Relaxed structures: Ga4TeSe3

In Ga4TeSe3, one Ga atom in 16 (site 3 of 4) was replaced by Al or Ge. All runs used one cell of 32 atoms, in which the atoms and the lattice relaxed.

Ga4TeSe3 (Pmn21), relaxed in HSE06+D3(BJ) (VASP):
{"group": "Pmn2_1", "cell": {"a": 3.804, "b": 15.989, "c": 6.576}, "sites": [["Ga", "2a", 0, 0.0758, 0.3333], ["Ga", "2a", 0, 0.4254, 0.6608], ["Ga", "2a", 0, 0.5767, 0.672], ["Ga", "2a", 0, 0.9238, 0.3339], ["Se", "2a", 0, 0.146, 0.6662], ["Se", "2a", 0, 0.3533, 0.3346], ["Se", "2a", 0, 0.8534, 0.6681], ["Te", "2a", 0, 0.6605, 0.3313]]}

Al substituting for Ga (site 3 of 4) in Ga4TeSe3 (Pmn21), 1 in 16, relaxed in r2SCAN+D3(BJ) (our DFT code) (doubtful):
32
Lattice="3.8397 0.0028 6.633 -3.8397 0.0028 6.633 0 -16.5383 -0.0067" pbc="T T T"
Ga -0.011 -15.293 2.21
Se 0 -10.601 2.214
Te 0.001 -5.7 2.196
Ga 0.009 -1.189 2.209
Se 0.011 -14.196 4.42
Ga 0 -9.473 4.383
Se -0.012 -2.338 4.422
Ga -0.001 -7.051 4.452
Ga 1.92 -15.385 5.523
Ga -1.92 -15.287 5.51
Te -1.92 -10.84 5.515
Te 1.92 -10.839 5.516
Se -1.92 -5.936 5.529
Se 1.92 -5.937 5.528
Al 1.92 -1.328 5.527
Ga -1.92 -1.184 5.537
Se -1.92 -14.192 7.738
Se 1.92 -14.187 7.726
Ga -1.92 -7.066 7.697
Ga 1.92 -7.064 7.699
Se -1.92 -2.318 7.738
Ga -1.92 -9.488 7.769
Ga 1.92 -9.486 7.77
Se 1.92 -2.328 7.753
Ga 0.011 -15.29 8.843
Se 0 -10.599 8.847
Te -0.001 -5.697 8.829
Ga -0.009 -1.187 8.842
Ga 0 -9.471 11.016
Se -0.011 -14.193 11.053
Ga 0.001 -7.048 11.085
Se 0.012 -2.335 11.055

Al substituting for Ga (site 3 of 4) in Ga4TeSe3 (Pmn21), 1 in 16, relaxed in rVV10 (our DFT code):
32
Lattice="3.9272 0.0022 6.7833 -3.9272 0.0022 6.7833 0 -16.5255 -0.0054" pbc="T T T"
Te 0.001 -5.644 2.243
Ga -0.012 -15.247 2.265
Se 0.001 -10.648 2.263
Ga 0.013 -1.204 2.26
Se 0.015 -14.138 4.527
Ga 0 -9.491 4.481
Ga -0.001 -7.021 4.548
Se -0.005 -2.385 4.529
Ga -1.964 -15.248 5.638
Te -1.964 -10.882 5.636
Te 1.964 -10.882 5.637
Ga 1.964 -15.379 5.653
Se -1.964 -5.878 5.653
Se 1.964 -5.882 5.653
Al 1.964 -1.37 5.655
Ga -1.964 -1.205 5.671
Se -1.964 -14.122 7.917
Se 1.964 -14.125 7.899
Ga -1.964 -9.505 7.941
Ga 1.964 -9.506 7.942
Ga -1.964 -7.035 7.871
Ga 1.964 -7.036 7.874
Se -1.964 -2.37 7.917
Se 1.964 -2.371 7.923
Ga 0.012 -15.245 9.048
Se -0.001 -10.646 9.046
Te -0.001 -5.642 9.026
Ga -0.013 -1.202 9.043
Se -0.015 -14.136 11.311
Ga 0 -9.489 11.264
Ga 0.001 -7.019 11.331
Se 0.005 -2.382 11.313

Al substituting for Ga (site 3 of 4) in Ga4TeSe3 (Pmn21), 1 in 16, relaxed in HSE06+D3(BJ) (VASP):
32
Lattice="3.8024 0.0016 6.5735 -3.8024 0.0016 6.5735 0 -16.0053 -0.0039" pbc="T T T"
Ga -0.008 -14.767 2.192
Se 0 -10.348 2.198
Te 0.002 -5.435 2.174
Ga 0.009 -1.195 2.191
Ga 0 -9.194 4.342
Se 0.011 -13.663 4.382
Ga -0.001 -6.774 4.414
Se -0.01 -2.345 4.387
Ga -1.901 -14.76 5.468
Ga 1.901 -14.848 5.478
Te -1.901 -10.568 5.461
Te 1.901 -10.568 5.462
Se -1.901 -5.653 5.484
Se 1.901 -5.654 5.483
Al 1.901 -1.317 5.478
Ga -1.901 -1.188 5.489
Ga -1.901 -6.81 7.627
Ga 1.901 -6.807 7.629
Se -1.901 -13.653 7.674
Se 1.901 -13.654 7.662
Ga -1.901 -9.229 7.701
Ga 1.901 -9.228 7.701
Se -1.901 -2.33 7.667
Se 1.901 -2.334 7.679
Te -0.002 -5.433 8.747
Ga 0.008 -14.766 8.766
Se 0 -10.346 8.771
Ga -0.009 -1.194 8.764
Ga 0 -9.193 10.916
Se -0.011 -13.661 10.955
Ga 0.001 -6.772 10.988
Se 0.01 -2.343 10.96

Ge substituting for Ga (site 3 of 4) in Ga4TeSe3 (Pmn21), 1 in 16, spin-polarized, relaxed in r2SCAN+D3(BJ) (our DFT code) (doubtful):
32
Lattice="3.8634 0.0118 6.6487 -3.8634 0.0118 6.6487 0 -16.478 -0.0281" pbc="T T T"
Ga -0.004 -15.246 2.207
Se -0.002 -10.56 2.207
Te 0.002 -5.668 2.181
Ga -0.014 -1.199 2.216
Se -0.003 -14.135 4.419
Ga -0.002 -9.432 4.379
Ga -0.002 -7.008 4.447
Se -0.125 -2.376 4.388
Ga -1.932 -15.235 5.53
Te -1.932 -10.792 5.513
Te 1.932 -10.785 5.515
Se -1.932 -5.899 5.524
Se 1.932 -5.9 5.522
Ge 1.932 -1.32 5.479
Ga -1.932 -1.183 5.548
Ga 1.932 -15.237 5.554
Ga -1.932 -7.022 7.7
Ga 1.932 -7.015 7.702
Se -1.932 -14.128 7.754
Se 1.932 -14.101 7.777
Ga -1.932 -9.445 7.776
Ga 1.932 -9.439 7.778
Se -1.932 -2.292 7.773
Se 1.932 -2.323 7.787
Te -0.002 -5.657 8.83
Ga 0.004 -15.234 8.856
Se 0.002 -10.548 8.855
Ga 0.014 -1.187 8.865
Ga 0.002 -9.42 11.028
Se 0.125 -2.364 11.036
Se 0.003 -14.123 11.068
Ga 0.002 -6.996 11.096

Ge substituting for Ga (site 3 of 4) in Ga4TeSe3 (Pmn21), 1 in 16, spin-polarized, relaxed in rVV10 (our DFT code):
32
Lattice="3.9533 0.0006 6.8196 -3.9533 0.0006 6.8196 0 -16.4469 -0.001" pbc="T T T"
Ga 0.002 -15.192 2.275
Se -0.001 -10.606 2.279
Te 0 -5.612 2.26
Ga 0.006 -1.23 2.267
Se -0.019 -14.058 4.542
Ga -0.003 -9.45 4.505
Se -0.072 -2.426 4.519
Ga -0.003 -6.976 4.581
Ga -1.977 -15.195 5.696
Ga 1.977 -15.14 5.695
Te -1.977 -10.836 5.667
Te 1.977 -10.824 5.669
Se -1.977 -5.84 5.69
Se 1.977 -5.849 5.689
Ge 1.977 -1.318 5.66
Ga -1.977 -1.229 5.696
Ga -1.977 -6.996 7.918
Ga 1.977 -6.995 7.92
Se -1.977 -14.058 7.969
Se 1.977 -14.039 7.993
Ga -1.977 -9.473 7.989
Ga 1.977 -9.469 7.994
Se -1.977 -2.374 7.958
Se 1.977 -2.403 7.996
Ga -0.002 -15.191 9.095
Se 0.001 -10.606 9.099
Te 0 -5.612 9.079
Ga -0.006 -1.229 9.086
Ga 0.003 -9.45 11.324
Se 0.072 -2.426 11.338
Se 0.019 -14.058 11.361
Ga 0.003 -6.975 11.401

Ge substituting for Ga (site 3 of 4) in Ga4TeSe3 (Pmn21), 1 in 16, spin-polarized, relaxed in HSE06+D3(BJ) (VASP):
32
Lattice="3.8308 0.0106 6.5782 -3.8308 0.0106 6.5782 0 -15.9628 -0.0257" pbc="T T T"
Te 0.003 -5.413 2.149
Ga -0.005 -14.733 2.196
Se -0.003 -10.316 2.183
Ga -0.023 -1.2 2.186
Ga -0.001 -9.162 4.33
Se -0.161 -2.38 4.345
Se 0.008 -13.627 4.39
Ga -0.003 -6.74 4.399
Te -1.915 -10.531 5.447
Te 1.915 -10.524 5.449
Ge 1.915 -1.343 5.368
Ga 1.915 -14.754 5.518
Ga -1.915 -14.705 5.492
Se -1.915 -5.63 5.469
Se 1.915 -5.624 5.461
Ga -1.915 -1.161 5.516
Ga -1.915 -6.779 7.617
Ga 1.915 -6.767 7.615
Se -1.915 -13.599 7.698
Se 1.915 -13.584 7.71
Ga -1.915 -9.199 7.695
Ga 1.915 -9.188 7.694
Se -1.915 -2.302 7.703
Se 1.915 -2.319 7.657
Te -0.003 -5.402 8.727
Ga 0.005 -14.722 8.774
Se 0.003 -10.305 8.761
Ga 0.023 -1.189 8.765
Ga 0.001 -9.151 10.908
Se 0.161 -2.37 10.923
Se -0.008 -13.616 10.968
Ga 0.003 -6.729 10.978
